Relaxed structures: ScTi3

In ScTi3, every Ti atom was replaced by Nb or Ta. Each began in the structure of ScTi3, and the atoms and the lattice relaxed within its symmetry.

ScTi3 (P63/mmc), relaxed in BEEF-vdW (VASP):
{"group": "P6_3/mmc", "cell": {"a": 6.059, "c": 4.714}, "sites": [["Sc", "2c", "1/3", "2/3", 0.25], ["Ti", "6h", 0.1612, 0.3224, 0.75]]}

ScNb3 (P63/mmc), unstable to distortion according to a learned potential, relaxed in r2SCAN (our DFT code):
{"group": "P6_3/mmc", "cell": {"a": 6.067, "c": 4.963}, "sites": [["Nb", "6h", 0.1546, 0.3092, 0.75], ["Sc", "2c", "1/3", "2/3", 0.25]]}

ScNb3 (P63/mmc), unstable to distortion according to a learned potential, relaxed in PBEsol (our DFT code):
{"group": "P6_3/mmc", "cell": {"a": 5.971, "c": 4.923}, "sites": [["Nb", "6h", 0.1567, 0.3135, 0.75], ["Sc", "2c", "1/3", "2/3", 0.25]]}

ScNb3 (P63/mmc), unstable to distortion according to a learned potential, relaxed in BEEF-vdW (VASP):
{"group": "P6_3/mmc", "cell": {"a": 6.051, "c": 4.972}, "sites": [["Nb", "6h", 0.1567, 0.3135, 0.75], ["Sc", "2c", "1/3", "2/3", 0.25]]}

ScNb3 (P63/mmc), unstable to distortion according to a learned potential, relaxed in r2SCAN+SOC (our DFT code):
{"group": "P6_3/mmc", "cell": {"a": 6.068, "c": 4.962}, "sites": [["Nb", "6h", 0.1546, 0.3093, 0.75], ["Sc", "2c", "1/3", "2/3", 0.25]]}

ScNb3 (P63/mmc), unstable to distortion according to a learned potential, relaxed in HSE06 (our DFT code):
{"group": "P6_3/mmc", "cell": {"a": 6.074, "c": 4.956}, "sites": [["Nb", "6h", 0.1529, 0.3058, 0.75], ["Sc", "2c", "1/3", "2/3", 0.25]]}

ScTa3 (P63/mmc), unstable to distortion according to a learned potential, relaxed in r2SCAN (our DFT code):
{"group": "P6_3/mmc", "cell": {"a": 6.055, "c": 4.953}, "sites": [["Sc", "2c", "1/3", "2/3", 0.25], ["Ta", "6h", 0.1544, 0.3088, 0.75]]}

ScTa3 (P63/mmc), unstable to distortion according to a learned potential, relaxed in PBEsol (our DFT code):
{"group": "P6_3/mmc", "cell": {"a": 5.988, "c": 4.913}, "sites": [["Sc", "2c", "1/3", "2/3", 0.25], ["Ta", "6h", 0.1559, 0.3117, 0.75]]}

ScTa3 (P63/mmc), unstable to distortion according to a learned potential, relaxed in BEEF-vdW (VASP):
{"group": "P6_3/mmc", "cell": {"a": 6.062, "c": 4.974}, "sites": [["Sc", "2c", "1/3", "2/3", 0.25], ["Ta", "6h", 0.1558, 0.3116, 0.75]]}

ScTa3 (P63/mmc), unstable to distortion according to a learned potential, relaxed in r2SCAN+SOC (our DFT code):
{"group": "P6_3/mmc", "cell": {"a": 6.056, "c": 4.94}, "sites": [["Sc", "2c", "1/3", "2/3", 0.25], ["Ta", "6h", 0.1549, 0.3098, 0.75]]}

ScTa3 (P63/mmc), unstable to distortion according to a learned potential, relaxed in HSE06 (our DFT code):
{"group": "P6_3/mmc", "cell": {"a": 6.074, "c": 4.964}, "sites": [["Sc", "2c", "1/3", "2/3", 0.25], ["Ta", "6h", 0.1536, 0.3072, 0.75]]}
